Computed properties of SrMg2Nb2O8 (R3m)

This crystal was derived from Sr3V2O8 (R-3m) by replacing 66.7% of the Sr by Mg in an ordered pattern, then replacing V by Nb.

We optimised the atoms and lattice with plane-wave HSE06 in VASP, keeping the symmetry. For comparison we relaxed it with r2SCAN (VASP) and the machine-learned potential SevenNet-l3i5.

Computing times, on virtual CPUs of a shared Intel Xeon server
Method | k-points | One run
HSE06 (VASP) | 3×3×3 | 5.5 min on 16 CPUs
r2SCAN (VASP) | 5×5×5 | 5.5 min on 1 CPU
r2SCAN+rVV10 (VASP) | 5×5×5 | 8.9 min on 1 CPU
r2SCAN-L (VASP) | 5×5×5 | 4 min on 1 CPU
PBE0 (VASP) | 3×3×3 | 4.3 min on 12 CPUs
HSE06+BSE (VASP) | 5×5×5 | 19 min on 16 CPUs
SevenNet-l3i5 | n/a | under 1 s on 1 CPU
One run is the wall time to compute the 13-atom cell from scratch, at fixed geometry with those k-points, plus any analysis of its bands, orbitals and charges, which differs between methods. Semilocal runs correct the energies, forces and stresses of HSE06 (VASP) for a coarse k-mesh, and a single run's time leaves them out. The time of a method with +BSE in its name includes its semilocal bands and screening, but not the run whose gap it borrows.

A machine-learned potential finds that this structure, once disturbed, distorts and gains at least 171 meV per atom. The HSE06 k-mesh is coarse, which can put its gap about 0.05 eV off.

data_SrMg2Nb2O8
_symmetry_space_group_name_H-M 'R3m'
_symmetry_Int_Tables_number 160
_cell_length_a 5.948
_cell_length_b 5.948
_cell_length_c 17.67
_cell_angle_alpha 90
_cell_angle_beta 90
_cell_angle_gamma 120
loop_
_atom_site_label
_atom_site_fract_x
_atom_site_fract_y
_atom_site_fract_z
O1 0 0 0.7149
O2 0 0 0.2984
O3 0.1564 0.3128 0.0807
O4 0.5042 0.0084 0.2403
Nb1 0 0 0.6125
Nb2 0 0 0.3964
Mg1 0 0 0.0052
Mg2 0 0 0.8341
Sr1 0 0 0.1756

Sr has 4 O at 2.17 to 2.33 Å; Nb has 4 O at 1.73 to 1.89 Å.

Property | Method and value
Band gap (eV) | HSE06 gives 5.19, r2SCAN gives 4.21
Formation energy (eV/atom) | HSE06 gives −2.682, r2SCAN gives −2.831
Volume per atom (Å³) | HSE06 gives 13.88, r2SCAN gives 13.88, SevenNet-l3i5 gives 14.38
Harmonic-mean electron mass (m_e) | r2SCAN gives 0.568
Harmonic-mean hole mass (m_e) | r2SCAN gives 2.13

In HSE06 the gap is indirect; the conduction edge is mainly O s and Mg s. Excitons were added by the Bethe-Salpeter equation (HSE06+BSE, in VASP), on PBEsol bands moved rigidly to the gap of HSE06. In tests, such excitons' binding energies lay up to 35% above those of published calculations. The ions are held still. In a polar crystal their screening weakens the real binding, at times severalfold if it is well under 1 eV. The equation's k-mesh and limited bands can put its refractive index 5% off, or 10% near the absorption edge. HSE06's gap is often 1 to 3 eV too narrow in a wide-gap crystal, and about 1 eV in a thin film, which puts the excitons too low by as much, and an index up to 15% too high. In HSE06+BSE, the lowest direct exciton's binding energy is 0.94 eV, the lowest bright exciton's energy is 4.39 eV and the mean refractive index at 589 nm is 1.99. The binding energy counts from the smallest direct gap, and that exciton is dark or weak.

At 0 K, SevenNet-l3i5 finds it unstable, with imaginary vibration at the zone centre (down to 104i cm⁻¹).